Relaxed structures: TiMo2Al9

In TiMo2Al9, every Al atom was replaced by Ni or Ga. Each began in the structure of TiMo2Al9, and the atoms and the lattice relaxed within its symmetry.

TiMo2Al9 (Fmmm), relaxed in vdW-DF3-opt1 (Quantum ESPRESSO):
{"group": "Fmmm", "cell": {"a": 5.349, "b": 8.389, "c": 16.078}, "sites": [["Al", "4a", 0, 0, 0], ["Al", "8f", 0.25, 0.25, 0.25], ["Al", "8i", 0, 0, 0.3348], ["Al", "16j", 0.25, 0.25, 0.083], ["Mo", "8i", 0, 0, 0.1698], ["Ti", "4b", 0, 0, 0.5]]}

TiMo2Al9 (Fmmm), relaxed in r2SCAN+rVV10 (our DFT code):
{"group": "Fmmm", "cell": {"a": 5.348, "b": 8.364, "c": 16.079}, "sites": [["Al", "4a", 0, 0, 0], ["Al", "8f", 0.25, 0.25, 0.25], ["Al", "8i", 0, 0, 0.3348], ["Al", "16j", 0.25, 0.25, 0.0831], ["Mo", "8i", 0, 0, 0.1702], ["Ti", "4b", 0, 0, 0.5]]}

TiMo2Al9 (Fmmm), relaxed in HSEsol (our DFT code):
{"group": "Fmmm", "cell": {"a": 5.314, "b": 8.341, "c": 15.999}, "sites": [["Al", "4a", 0, 0, 0], ["Al", "8f", 0.25, 0.25, 0.25], ["Al", "8i", 0, 0, 0.3352], ["Al", "16j", 0.25, 0.25, 0.0831], ["Mo", "8i", 0, 0, 0.1714], ["Ti", "4b", 0, 0, 0.5]]}

TiMo2Ni9 (Fmmm), relaxed in PBEsol (our DFT code):
{"group": "Fmmm", "cell": {"a": 4.998, "b": 7.283, "c": 15.033}, "sites": [["Mo", "8i", 0, 0, 0.1654], ["Ni", "4a", 0, 0, 0], ["Ni", "8f", 0.25, 0.25, 0.25], ["Ni", "8i", 0, 0, 0.3318], ["Ni", "16j", 0.25, 0.25, 0.0839], ["Ti", "4b", 0, 0, 0.5]]}

TiMo2Ni9 (Fmmm), relaxed in r2SCAN+rVV10 (our DFT code):
{"group": "Fmmm", "cell": {"a": 4.998, "b": 7.29, "c": 15.035}, "sites": [["Mo", "8i", 0, 0, 0.1654], ["Ni", "4a", 0, 0, 0], ["Ni", "8f", 0.25, 0.25, 0.25], ["Ni", "8i", 0, 0, 0.3318], ["Ni", "16j", 0.25, 0.25, 0.0838], ["Ti", "4b", 0, 0, 0.5]]}

TiMo2Ni9 (Fmmm), relaxed in HSEsol (our DFT code):
{"group": "Fmmm", "cell": {"a": 4.943, "b": 7.251, "c": 14.865}, "sites": [["Mo", "8i", 0, 0, 0.1653], ["Ni", "4a", 0, 0, 0], ["Ni", "8f", 0.25, 0.25, 0.25], ["Ni", "8i", 0, 0, 0.3315], ["Ni", "16j", 0.25, 0.25, 0.0837], ["Ti", "4b", 0, 0, 0.5]]}

TiMo2Ga9 (Fmmm), relaxed in PBEsol (our DFT code):
{"group": "Fmmm", "cell": {"a": 5.282, "b": 8.501, "c": 15.86}, "sites": [["Ga", "4b", 0, 0, 0.5], ["Ga", "8f", 0.25, 0.25, 0.25], ["Ga", "8i", 0, 0, 0.1651], ["Ga", "16j", 0.25, 0.25, 0.0825], ["Mo", "8i", 0, 0, 0.3312], ["Ti", "4a", 0, 0, 0]]}

TiMo2Ga9 (Fmmm), relaxed in vdW-DF3-opt1 (Quantum ESPRESSO):
{"group": "Fmmm", "cell": {"a": 5.288, "b": 8.541, "c": 15.881}, "sites": [["Ga", "4b", 0, 0, 0.5], ["Ga", "8f", 0.25, 0.25, 0.25], ["Ga", "8i", 0, 0, 0.1648], ["Ga", "16j", 0.25, 0.25, 0.0824], ["Mo", "8i", 0, 0, 0.3308], ["Ti", "4a", 0, 0, 0]]}

TiMo2Ga9 (Fmmm), relaxed in r2SCAN+rVV10 (our DFT code):
{"group": "Fmmm", "cell": {"a": 5.285, "b": 8.504, "c": 15.882}, "sites": [["Ga", "4b", 0, 0, 0.5], ["Ga", "8f", 0.25, 0.25, 0.25], ["Ga", "8i", 0, 0, 0.1646], ["Ga", "16j", 0.25, 0.25, 0.0825], ["Mo", "8i", 0, 0, 0.3302], ["Ti", "4a", 0, 0, 0]]}

TiMo2Ga9 (Fmmm), relaxed in HSE06 (our DFT code):
{"group": "Fmmm", "cell": {"a": 5.301, "b": 8.529, "c": 15.975}, "sites": [["Ga", "4a", 0, 0, 0], ["Ga", "8f", 0.25, 0.25, 0.25], ["Ga", "8i", 0, 0, 0.3357], ["Ga", "16j", 0.25, 0.25, 0.0826], ["Mo", "8i", 0, 0, 0.1712], ["Ti", "4b", 0, 0, 0.5]]}

TiMo2Ga9 (Fmmm), relaxed in HSEsol (our DFT code):
{"group": "Fmmm", "cell": {"a": 5.255, "b": 8.453, "c": 15.818}, "sites": [["Ga", "4a", 0, 0, 0], ["Ga", "8f", 0.25, 0.25, 0.25], ["Ga", "8i", 0, 0, 0.3358], ["Ga", "16j", 0.25, 0.25, 0.0826], ["Mo", "8i", 0, 0, 0.1708], ["Ti", "4b", 0, 0, 0.5]]}

TiMo2Ga9 (Fmmm), held on the lattice of TiMo2Al9, relaxed in r2SCAN (our DFT code):
{"group": "Fmmm", "cell": {"a": 5.355, "b": 8.376, "c": 16.103}, "sites": [["Ga", "4a", 0, 0, 0], ["Ga", "8f", 0.25, 0.25, 0.25], ["Ga", "8i", 0, 0, 0.3354], ["Ga", "16j", 0.25, 0.25, 0.0826], ["Mo", "8i", 0, 0, 0.1702], ["Ti", "4b", 0, 0, 0.5]]}

TiMo2Ga9 (Fmmm), held on the lattice of TiMo2Al9, relaxed in PBEsol (our DFT code):
{"group": "Fmmm", "cell": {"a": 5.346, "b": 8.371, "c": 16.066}, "sites": [["Ga", "4a", 0, 0, 0], ["Ga", "8f", 0.25, 0.25, 0.25], ["Ga", "8i", 0, 0, 0.3348], ["Ga", "16j", 0.25, 0.25, 0.0826], ["Mo", "8i", 0, 0, 0.1689], ["Ti", "4b", 0, 0, 0.5]]}

TiMo2Ga9 (Fmmm), held on the lattice of TiMo2Al9, relaxed in r2SCAN+rVV10 (our DFT code):
{"group": "Fmmm", "cell": {"a": 5.348, "b": 8.364, "c": 16.079}, "sites": [["Ga", "4a", 0, 0, 0], ["Ga", "8f", 0.25, 0.25, 0.25], ["Ga", "8i", 0, 0, 0.3354], ["Ga", "16j", 0.25, 0.25, 0.0826], ["Mo", "8i", 0, 0, 0.1701], ["Ti", "4b", 0, 0, 0.5]]}

TiMo2Ga9 (Fmmm), held on the lattice of TiMo2Al9, relaxed in HSEsol (our DFT code):
{"group": "Fmmm", "cell": {"a": 5.314, "b": 8.341, "c": 15.999}, "sites": [["Ga", "4a", 0, 0, 0], ["Ga", "8f", 0.25, 0.25, 0.25], ["Ga", "8i", 0, 0, 0.3358], ["Ga", "16j", 0.25, 0.25, 0.0826], ["Mo", "8i", 0, 0, 0.1714], ["Ti", "4b", 0, 0, 0.5]]}
